Relaxed structures: Ti2NbCN2

The amount of Mo in Ti2NbCN2 was varied, by putting it in place of one Ti atom in cells of 30 and 12 atoms. In each cell the atoms and the lattice relaxed.

Mo substituting for Ti in Ti2NbCN2 (Immm), 10% Mo, relaxed in PBEsol (VASP):
30
Lattice="4.5499 2.1514 -4.5777 4.5499 2.1514 4.5777 6.0616 -4.2921 0" pbc="T T T"
Ti 4.55 2.151 -3.073
N 7.581 0.005 -3.024
N 6.062 -2.129 -1.611
N 9.099 -2.142 -1.569
N 9.099 2.139 -1.611
N 6.063 2.153 -1.569
Ti 3.039 0.013 -1.514
Ti 6.068 0.046 -1.501
Ti 9.093 -0.036 -1.501
Ti 12.123 -0.003 -1.514
Nb 4.586 -2.145 -0.014
Nb 7.536 -2.147 -0.023
C 1.556 -0.002 0.036
C 4.547 -0.002 -0.003
C 7.581 0.005 -0.001
C 10.614 0.013 -0.003
C 13.606 0.012 0.036
Nb 4.55 2.151 0.017
Nb 7.625 2.158 -0.023
Nb 10.576 2.156 -0.014
Ti 3.023 0 1.491
Ti 6.071 0.001 1.494
Ti 9.091 0.009 1.494
Ti 12.138 0.01 1.491
N 6.061 -2.149 1.586
N 9.089 -2.141 1.566
N 6.073 2.152 1.566
N 9.101 2.16 1.586
N 7.581 0.005 3.008
Mo 4.55 2.151 3.192

Mo substituting for Ti in Ti2NbCN2 (Immm), 25% Mo, relaxed in PBEsol (VASP):
12
Lattice="3.0386 4.2967 0 -3.0341 4.2935 0 -1.5193 -2.1483 4.5933" pbc="T T T"
C -1.483 4.295 0.037
C 1.487 4.295 0.037
Ti 0 0 1.5
Ti 0.002 4.295 1.481
N -0.003 2.139 1.563
N 0.007 6.451 1.563
N -1.516 0.015 2.989
N -1.518 4.278 2.989
Ti -1.517 2.147 3.074
Mo 1.519 2.148 3.207
Nb 0.002 4.295 4.548
Nb 0 0 4.569
